Orthorhombic CrMn2GaN from first principles

The starting structure is that of Mn3GaN (Pm-3m), with 1/3 of the Mn replaced by Cr in one ordered arrangement.

How was it computed?
LDA: plane-wave DFT (our DFT code), gave the structure
PET-OMat-S: machine-learned potential, relaxed for itself
PBE: plane-wave DFT (VASP), at the LDA geometry

Computing times, on virtual CPUs of a shared Intel Xeon (Granite Rapids) server
Method | k-points | One run
LDA (our DFT code) | 8×8×4 | 52 s on 16 CPUs
PBE (VASP) | 8×8×4 | not given
PET-OMat-S | n/a | under 1 s on 1 CPU
One run is the wall time to compute the 10-atom cell from scratch, at fixed geometry with those k-points, plus any analysis of its bands, orbitals and charges, which differs between methods.

The density of states is a broadened average over interpolated bands, and can be 20% or more from the value at the Fermi level itself. The formation energy's elemental references include antiferromagnetic fcc Mn. The spins were started parallel, and another order may lie lower.

Where are the atoms?
The crystal is orthorhombic (Pmm2). Its primitive cell in fractional coordinates:
a, b, c = 3.715, 3.696, 7.435 Å; α, β, γ = 90°, 90°, 90°
N 0.5 0.5 0.2495
N 0.5 0.5 0.7516
Cr 0 0.5 0.2495
Cr 0.5 0.5 0.5006
Mn 0.5 0.5 0.0002
Mn 0.5 0 0.2451
Mn 0.5 0 0.752
Mn 0 0.5 0.7522
Ga 0 0 0.9967
Ga 0 0 0.5027

What does the calculation predict?
Property | Method and value
Formation energy (eV/atom) | LDA gives −0.464, PET-OMat-S gives −0.326
Bulk modulus (GPa) | PET-OMat-S gives 151
Density of states within 0.4 eV of E_F (states/eV per atom) | LDA gives 0.99, PBE gives 0.87

r2SCAN in our DFT code has no result, as it didn't converge within the allowed steps. The hybrid HSE06 in our DFT code has no result, as its electronic state failed the program's own checks.

What is known of its stability?
At 0 K, PET-OMat-S finds no imaginary vibration in a supercell of 40 atoms.